Relaxed structures: BaCaTi2O6

Biaxial strain was applied to BaCaTi2O6 in the (001) plane. Positive strain is tensile. Indices refer to the conventional cell of the ordered crystal (P4mm). The atoms and the rest of the lattice relaxed, so that the only stress is the imposed one.

BaCaTi2O6 (P4mm), -2% biaxial strain in the (001) plane, relaxed in PBE (Quantum ESPRESSO):
{"group": "P4mm", "cell": {"a": 5.422, "c": 4.61}, "sites": [["Ba", "1b", 0.5, 0.5, 0.3909], ["Ca", "1a", 0, 0, 0.2668], ["O", "2c", 0, 0.5, 0.492], ["O", "4d", 0.2479, 0.2479, 0.9714], ["Ti", "2c", 0, 0.5, 0.8765]]}

BaCaTi2O6 (P4mm), -1% biaxial strain in the (001) plane, relaxed in PBE (Quantum ESPRESSO):
{"group": "P4mm", "cell": {"a": 5.477, "c": 4.435}, "sites": [["Ba", "1b", 0.5, 0.5, 0.4033], ["Ca", "1a", 0, 0, 0.2769], ["O", "2c", 0, 0.5, 0.4818], ["O", "4d", 0.2476, 0.2476, 0.9678], ["Ti", "2c", 0, 0.5, 0.8825]]}

BaCaTi2O6 (P4mm), +1% biaxial strain in the (001) plane, relaxed in PBE (Quantum ESPRESSO):
{"group": "P4mm", "cell": {"a": 5.588, "c": 4.156}, "sites": [["Ba", "1b", 0.5, 0.5, 0.4206], ["Ca", "1a", 0, 0, 0.2989], ["O", "2c", 0, 0.5, 0.4638], ["O", "4d", 0.2464, 0.2464, 0.9602], ["Ti", "2c", 0, 0.5, 0.896]]}

BaCaTi2O6 (P4mm), +2% biaxial strain in the (001) plane, relaxed in PBE (Quantum ESPRESSO):
{"group": "P4mm", "cell": {"a": 5.643, "c": 4.081}, "sites": [["Ba", "1b", 0.5, 0.5, 0.4244], ["Ca", "1a", 0, 0, 0.3035], ["O", "2c", 0, 0.5, 0.4591], ["O", "4d", 0.246, 0.246, 0.958], ["Ti", "2c", 0, 0.5, 0.9009]]}

BaCaTi2O6 (P4mm), +2% biaxial strain in the (001) plane, other dimensions held, relaxed in PBE (Quantum ESPRESSO):
{"group": "P4mm", "cell": {"a": 5.643, "c": 4.269}, "sites": [["Ba", "1b", 0.5, 0.5, 0.4144], ["Ca", "1a", 0, 0, 0.2742], ["O", "2c", 0, 0.5, 0.4757], ["O", "4d", 0.2471, 0.2471, 0.9642], ["Ti", "2c", 0, 0.5, 0.8917]]}
